Relaxed structures: Nb3V2Cr

Biaxial strain was applied to Nb3V2Cr in the (001) plane. Positive strain is tensile. Indices refer to the conventional cell of the ordered crystal (Cmmm). The atoms and the rest of the lattice relaxed, so that the only stress is the imposed one.

Nb3V2Cr (Cmmm), relaxed in rMS-RPBEl (VASP):
{"group": "Cmmm", "cell": {"a": 4.455, "b": 13.218, "c": 3.126}, "sites": [["Cr", "2c", 0, 0.5, 0.5], ["Nb", "2a", 0, 0, 0], ["Nb", "4i", 0, 0.3381, 0], ["V", "4j", 0, 0.1688, 0.5]]}

Nb3V2Cr (Cmmm), +1.2% biaxial strain in the (001) plane, relaxed in r2SCAN (our DFT code):
{"group": "Cmmm", "cell": {"a": 4.334, "b": 13.857, "c": 3.103}, "sites": [["Cr", "2c", 0, 0.5, 0.5], ["Nb", "2a", 0, 0, 0], ["Nb", "4i", 0, 0.338, 0], ["V", "4j", 0, 0.1695, 0.5]]}

Nb3V2Cr (Cmmm), +1.2% biaxial strain in the (001) plane, relaxed in PBEsol (our DFT code):
{"group": "Cmmm", "cell": {"a": 4.346, "b": 13.606, "c": 3.07}, "sites": [["Cr", "2c", 0, 0.5, 0.5], ["Nb", "2a", 0, 0, 0], ["Nb", "4i", 0, 0.3371, 0], ["V", "4j", 0, 0.1682, 0.5]]}

Nb3V2Cr (Cmmm), +1.2% biaxial strain in the (001) plane, relaxed in rMS-RPBEl (VASP) (doubtful: it relaxed to a cell whose proportions differ from the given one's by over 8%):
{"group": "Cmmm", "cell": {"a": 4.515, "b": 13.356, "c": 3.088}, "sites": [["Cr", "2c", 0, 0.5, 0.5], ["Nb", "2a", 0, 0, 0], ["Nb", "4i", 0, 0.3384, 0], ["V", "4j", 0, 0.1686, 0.5]]}

Nb3V2Cr (Cmmm), +1.2% biaxial strain in the (001) plane, relaxed in HSE06 (our DFT code):
{"group": "Cmmm", "cell": {"a": 4.253, "b": 14.006, "c": 3.101}, "sites": [["Cr", "2c", 0, 0.5, 0.5], ["Nb", "2a", 0, 0, 0], ["Nb", "4i", 0, 0.3405, 0], ["V", "4j", 0, 0.1714, 0.5]]}

Nb3V2Cr (Cmmm), +2.4% biaxial strain in the (001) plane, relaxed in r2SCAN (our DFT code):
{"group": "Cmmm", "cell": {"a": 4.386, "b": 14.022, "c": 3.063}, "sites": [["Cr", "2c", 0, 0.5, 0.5], ["Nb", "2a", 0, 0, 0], ["Nb", "4i", 0, 0.3383, 0], ["V", "4j", 0, 0.1692, 0.5]]}

Nb3V2Cr (Cmmm), +2.4% biaxial strain in the (001) plane, relaxed in PBEsol (our DFT code):
{"group": "Cmmm", "cell": {"a": 4.398, "b": 13.767, "c": 3.029}, "sites": [["Cr", "2c", 0, 0.5, 0.5], ["Nb", "2a", 0, 0, 0], ["Nb", "4i", 0, 0.3374, 0], ["V", "4j", 0, 0.168, 0.5]]}

Nb3V2Cr (Cmmm), +2.4% biaxial strain in the (001) plane, relaxed in rMS-RPBEl (VASP) (doubtful: it relaxed to a cell whose proportions differ from the given one's by over 8%):
{"group": "Cmmm", "cell": {"a": 4.568, "b": 13.515, "c": 3.047}, "sites": [["Cr", "2c", 0, 0.5, 0.5], ["Nb", "2a", 0, 0, 0], ["Nb", "4i", 0, 0.3388, 0], ["V", "4j", 0, 0.1681, 0.5]]}

Nb3V2Cr (Cmmm), +2.4% biaxial strain in the (001) plane, relaxed in HSE06 (our DFT code):
{"group": "Cmmm", "cell": {"a": 4.303, "b": 14.172, "c": 3.067}, "sites": [["Cr", "2c", 0, 0.5, 0.5], ["Nb", "2a", 0, 0, 0], ["Nb", "4i", 0, 0.3407, 0], ["V", "4j", 0, 0.1706, 0.5]]}

Nb3V2Cr (Cmmm), +3.6% biaxial strain in the (001) plane, relaxed in r2SCAN (our DFT code):
{"group": "Cmmm", "cell": {"a": 4.437, "b": 14.186, "c": 3.03}, "sites": [["Cr", "2c", 0, 0.5, 0.5], ["Nb", "2a", 0, 0, 0], ["Nb", "4i", 0, 0.3385, 0], ["V", "4j", 0, 0.169, 0.5]]}

Nb3V2Cr (Cmmm), +3.6% biaxial strain in the (001) plane, relaxed in PBEsol (our DFT code):
{"group": "Cmmm", "cell": {"a": 4.449, "b": 13.929, "c": 2.998}, "sites": [["Cr", "2c", 0, 0.5, 0.5], ["Nb", "2a", 0, 0, 0], ["Nb", "4i", 0, 0.3376, 0], ["V", "4j", 0, 0.168, 0.5]]}

Nb3V2Cr (Cmmm), +3.6% biaxial strain in the (001) plane, relaxed in rMS-RPBEl (VASP) (doubtful: it relaxed to a cell whose proportions differ from the given one's by over 8%):
{"group": "Cmmm", "cell": {"a": 4.622, "b": 13.673, "c": 3.016}, "sites": [["Cr", "2c", 0, 0.5, 0.5], ["Nb", "2a", 0, 0, 0], ["Nb", "4i", 0, 0.3389, 0], ["V", "4j", 0, 0.1675, 0.5]]}

Nb3V2Cr (Cmmm), +3.6% biaxial strain in the (001) plane, relaxed in HSE06 (our DFT code):
{"group": "Cmmm", "cell": {"a": 4.353, "b": 14.338, "c": 3.04}, "sites": [["Cr", "2c", 0, 0.5, 0.5], ["Nb", "2a", 0, 0, 0], ["Nb", "4i", 0, 0.341, 0], ["V", "4j", 0, 0.1701, 0.5]]}

Nb3V2Cr (Cmmm), +3.6% biaxial strain in the (001) plane, relaxed in HSEsol (our DFT code):
{"group": "Cmmm", "cell": {"a": 4.326, "b": 14.202, "c": 3.012}, "sites": [["Cr", "2c", 0, 0.5, 0.5], ["Nb", "2a", 0, 0, 0], ["Nb", "4i", 0, 0.3404, 0], ["V", "4j", 0, 0.1697, 0.5]]}

Nb3V2Cr (Cmmm), +3.6% biaxial strain in the (001) plane, other dimensions held, relaxed in r2SCAN (our DFT code):
{"group": "Cmmm", "cell": {"a": 4.437, "b": 14.186, "c": 3.143}, "sites": [["Cr", "2c", 0, 0.5, 0.5], ["Nb", "2a", 0, 0, 0], ["Nb", "4i", 0, 0.3388, 0], ["V", "4j", 0, 0.1697, 0.5]]}

Nb3V2Cr (Cmmm), +3.6% biaxial strain in the (001) plane, other dimensions held, relaxed in PBEsol (our DFT code):
{"group": "Cmmm", "cell": {"a": 4.449, "b": 13.929, "c": 3.111}, "sites": [["Cr", "2c", 0, 0.5, 0.5], ["Nb", "2a", 0, 0, 0], ["Nb", "4i", 0, 0.3378, 0], ["V", "4j", 0, 0.1685, 0.5]]}

Nb3V2Cr (Cmmm), +3.6% biaxial strain in the (001) plane, other dimensions held, relaxed in rMS-RPBEl (VASP) (doubtful: it relaxed to a cell whose proportions differ from the given one's by over 8%):
{"group": "Cmmm", "cell": {"a": 4.622, "b": 13.673, "c": 3.127}, "sites": [["Cr", "2c", 0, 0.5, 0.5], ["Nb", "2a", 0, 0, 0], ["Nb", "4i", 0, 0.3394, 0], ["V", "4j", 0, 0.1672, 0.5]]}

Nb3V2Cr (Cmmm), +3.6% biaxial strain in the (001) plane, other dimensions held, relaxed in HSE06 (our DFT code):
{"group": "Cmmm", "cell": {"a": 4.353, "b": 14.338, "c": 3.142}, "sites": [["Cr", "2c", 0, 0.5, 0.5], ["Nb", "2a", 0, 0, 0], ["Nb", "4i", 0, 0.3417, 0], ["V", "4j", 0, 0.1713, 0.5]]}
